Relaxed structures: LaNbO4

Films of LaNbO4 with (101) faces were cut to different thicknesses. Each has the bulk's composition, and bare surfaces. The in-plane lattice was held at the bulk's, and all atoms relaxed.

The (101) surface of LaNbO4 (I41/a), 4.9 Å film, relaxed in HSE06:
12
Lattice="6.9558 0.0147 0 -2.1018 4.9675 0 0 0 16.6611" pbc="T T F"
O 3.595 0.57 6.108
O -1.089 2.647 6.109
La 0.873 3.432 6.942
Nb 4.445 1.922 7
O 3.26 3.315 7.49
O 1.187 1.302 8.056
O 5.028 1.328 8.606
O 0.852 4.282 9.171
Nb 1.77 0.707 9.661
La 3.239 4.165 9.719
O 2.619 2.059 10.553
O -1.754 4.936 10.552

The (101) surface of LaNbO4 (I41/a), 4.9 Å film, relaxed in PBEsol:
12
Lattice="6.8897 -0.0003 0 -2.0925 4.9455 0 0 0 16.6611" pbc="T T F"
O 3.502 0.504 6.119
O 5.773 2.601 6.061
Nb 4.348 1.891 6.98
La 0.797 3.386 6.994
O 3.181 3.314 7.448
O 1.175 1.241 8.052
O 4.975 1.361 8.609
O 0.877 4.233 9.213
Nb 1.802 0.711 9.681
La 3.26 4.162 9.667
O 2.648 2.098 10.542
O 0.377 0.001 10.6

The (101) surface of LaNbO4 (I41/a), 4.9 Å film, relaxed in r2SCAN:
12
Lattice="6.9573 0.0085 0 -2.1068 4.9792 0 0 0 16.6611" pbc="T T F"
O 3.566 0.551 6.117
O -1.111 2.637 6.078
Nb 4.421 1.922 6.995
La 0.844 3.421 6.951
O 3.241 3.336 7.471
O 1.184 1.267 8.041
O 5.029 1.362 8.62
O 0.866 4.273 9.19
Nb 1.792 0.707 9.666
La 3.262 4.187 9.71
O 2.647 2.078 10.544
O -1.739 4.963 10.583

The (101) surface of LaNbO4 (I41/a), 9.7 Å film, relaxed in HSE06:
24
Lattice="6.9558 0.0147 0 -2.1018 4.9675 0 0 0 21.5266" pbc="T T F"
O 4.414 0.767 6.384
La 1.263 3.577 6.738
O -1.021 3.275 6.874
O 0.87 1.249 7.289
Nb 4.809 2.049 7.615
O 3.188 2.942 7.955
O 0.889 4.785 8.659
Nb 1.294 0.582 8.914
O 5.497 1.332 9.218
O 5.169 4.185 9.724
O 1.333 2.032 10.056
La 2.761 4.097 10.203
La -0.763 2.605 11.323
O 0.665 4.67 11.471
O 3.785 2.532 11.803
O 5.559 0.418 12.308
Nb 2.807 1.153 12.613
O 1.109 1.917 12.868
O -1.19 3.76 13.572
Nb 4.145 4.668 13.912
O 3.23 0.486 14.238
O 3.02 3.427 14.652
La 0.735 3.125 14.788
O -0.313 0.968 15.143

The (101) surface of LaNbO4 (I41/a), 9.7 Å film, relaxed in PBEsol:
24
Lattice="6.8897 -0.0003 0 -2.0925 4.9455 0 0 0 21.5266" pbc="T T F"
O 4.427 0.863 6.41
La 1.267 3.649 6.759
O -1.013 3.448 6.982
O 0.8 1.35 7.237
Nb 4.798 2.117 7.684
O 3.137 2.968 7.986
O 0.864 4.862 8.662
Nb 1.202 0.596 8.857
O 5.54 1.289 9.233
O 5.104 4.09 9.703
O 1.3 2.027 10.032
La 2.711 4.07 10.214
La -0.746 2.592 11.313
O 0.665 4.635 11.494
O 3.75 2.572 11.823
O 5.408 0.427 12.294
Nb 2.855 1.121 12.67
O 1.101 1.801 12.865
O -1.172 3.694 13.541
Nb 4.056 4.545 13.842
O 3.258 0.367 14.29
O 2.978 3.214 14.544
La 0.698 3.014 14.767
O 6.521 0.853 15.116

The (101) surface of LaNbO4 (I41/a), 9.7 Å film, relaxed in r2SCAN:
24
Lattice="6.9573 0.0085 0 -2.1068 4.9792 0 0 0 21.5266" pbc="T T F"
O 4.45 0.819 6.379
La 1.274 3.626 6.725
O -1.02 3.378 6.924
O 0.838 1.3 7.249
Nb 4.828 2.092 7.638
O 3.179 2.966 7.96
O 0.886 4.847 8.647
Nb 1.261 0.591 8.877
O 5.54 1.324 9.222
O 5.165 4.165 9.709
O 1.325 2.037 10.04
La 2.75 4.103 10.206
La -0.757 2.611 11.321
O 0.668 4.677 11.486
O 3.785 2.557 11.818
O 5.516 0.42 12.305
Nb 2.839 1.144 12.649
O 1.107 1.866 12.879
O -1.187 3.748 13.567
Nb 4.122 4.63 13.889
O 3.261 0.434 14.278
O 3.013 3.336 14.603
La 0.719 3.088 14.802
O -0.35 0.915 15.148

The (101) surface of LaNbO4 (I41/a), 14.6 Å film, relaxed in HSE06:
36
Lattice="6.9558 0.0147 0 -2.1018 4.9675 0 0 0 26.3922" pbc="T T F"
O 4.403 0.753 6.365
La 1.246 3.573 6.709
O -1.035 3.26 6.818
O 0.853 1.252 7.316
Nb 4.803 2.045 7.587
O 3.176 2.933 7.925
O 0.881 4.777 8.63
Nb 1.299 0.59 8.933
O 5.48 1.346 9.2
O 5.169 4.182 9.701
O 1.325 2.04 10.089
La 2.749 4.107 10.152
La -0.752 2.627 11.34
O 0.635 4.728 11.412
O 3.744 2.523 11.814
O 5.563 0.372 12.185
Nb 2.738 1.172 12.602
O 1.067 1.892 12.941
O -1.183 3.916 13.451
Nb 4.102 4.651 13.79
O 3.378 0.483 14.207
O 3.096 3.299 14.578
O 6.205 1.095 14.98
La 0.636 3.181 15.052
La 4.091 1.715 16.24
O -1.441 3.768 16.304
O 1.671 1.64 16.691
O 1.36 4.476 17.192
Nb 0.687 0.25 17.46
O 5.959 1.046 17.763
O 3.664 2.889 18.467
Nb 2.037 3.777 18.805
O -0.969 4.556 19.076
O 0.919 2.548 19.574
La 5.593 2.25 19.683
O 4.538 0.102 20.027

The (101) surface of LaNbO4 (I41/a), 14.6 Å film, relaxed in PBEsol:
36
Lattice="6.8897 -0.0003 0 -2.0925 4.9455 0 0 0 26.3922" pbc="T T F"
O 4.433 0.866 6.408
La 1.264 3.664 6.734
O -1.014 3.445 6.922
O 0.795 1.372 7.28
Nb 4.806 2.135 7.669
O 3.134 2.975 7.967
O 0.867 4.869 8.638
Nb 1.22 0.626 8.892
O 5.539 1.331 9.234
O 5.108 4.102 9.672
O 1.311 2.043 10.097
La 2.706 4.107 10.168
La -0.741 2.638 11.346
O 0.626 4.711 11.417
O 3.712 2.567 11.833
O 5.469 0.397 12.173
Nb 2.734 1.173 12.622
O 1.039 1.865 12.943
O -1.166 3.912 13.449
Nb 4.029 4.604 13.77
O 3.386 0.434 14.219
O 3.05 3.21 14.559
O 6.136 1.066 14.976
La 0.613 3.139 15.046
La 4.056 1.67 16.224
O -1.439 3.734 16.295
O 1.655 1.675 16.72
O 1.224 4.446 17.159
Nb 0.746 0.206 17.501
O 5.895 0.908 17.755
O 3.629 2.802 18.426
Nb 1.956 3.641 18.723
O -0.922 4.405 19.112
O 0.886 2.332 19.471
La 5.498 2.113 19.658
O 2.329 4.911 19.984

The (101) surface of LaNbO4 (I41/a), 14.6 Å film, relaxed in r2SCAN:
36
Lattice="6.9573 0.0085 0 -2.1068 4.9792 0 0 0 26.3922" pbc="T T F"
O 4.449 0.79 6.358
La 1.264 3.61 6.686
O -1.028 3.346 6.853
O 0.826 1.294 7.28
Nb 4.829 2.078 7.605
O 3.172 2.943 7.927
O 0.887 4.826 8.608
Nb 1.28 0.594 8.899
O 5.526 1.34 9.208
O 5.167 4.16 9.673
O 1.33 2.033 10.085
La 2.743 4.113 10.149
La -0.751 2.633 11.336
O 0.633 4.728 11.4
O 3.744 2.538 11.815
O 5.549 0.374 12.181
Nb 2.739 1.167 12.6
O 1.054 1.882 12.943
O -1.175 3.937 13.449
Nb 4.097 4.66 13.792
O 3.394 0.474 14.211
O 3.092 3.29 14.577
O 6.203 1.099 14.992
La 0.63 3.187 15.056
La 4.093 1.715 16.244
O -1.451 3.786 16.307
O 1.669 1.668 16.719
O 1.311 4.488 17.184
Nb 0.705 0.246 17.493
O 5.949 1.001 17.784
O 3.665 2.885 18.466
Nb 2.008 3.749 18.787
O -0.947 4.525 19.112
O 0.906 2.473 19.54
La 5.572 2.218 19.706
O 4.494 0.058 20.034
